Relaxed structures: Na2ZnSe2

The amount of N in Na2ZnSe2 was varied, by putting it in place of one Se atom in cells of 20 and 10 atoms. In each cell the atoms and the lattice relaxed.

N substituting for Se in Na2ZnSe2 (Ibam), 12.5% N, spin-polarized, relaxed in PBE (GPAW):
20
Lattice="3.2379 5.7633 3.0782 3.3001 -5.8161 3.1104 6.5311 -0.0186 -6.1812" pbc="T T T"
Zn 6.726 0.131 -4.512
Na 8.655 -1.696 -3.128
Se 5.194 -1.39 -3.099
N 7.828 1.062 -3.139
Se 8.498 -4.486 -2.951
Na 7.72 3.721 -2.921
Zn 6.771 0.202 -1.692
Na 4.348 -1.593 -0.187
Se 5.189 1.363 -0.121
Na 2.194 1.667 -0.147
Na 7.601 -4.233 0.023
Se 8.009 -1.283 -0.04
Na 5.526 4.236 -0.014
Na 8.856 1.565 0.279
Zn 6.495 0.003 1.519
Se 5.012 -1.276 3.062
Se 7.926 1.289 3.131
Se 4.592 4.376 3.079
Na 3.797 1.496 3.157
Zn 6.454 -0.053 4.667

N substituting for Se in Na2ZnSe2 (Ibam), 25% N, spin-polarized, relaxed in PBE (GPAW):
10
Lattice="0 0 5.9808 6.4419 -0.0764 0 -3.2873 5.7558 2.9904" pbc="T T T"
Zn 0.135 0.218 1.615
N 1.311 1.062 2.99
Na 3.809 1.455 2.99
Na 1.158 3.794 2.99
Se -1.877 4.445 2.99
Zn 0.135 0.218 4.366
Se 5.131 1.331 5.981
Na 2.232 1.593 5.981
Na -1.133 4.211 5.981
Se 1.717 4.393 5.981
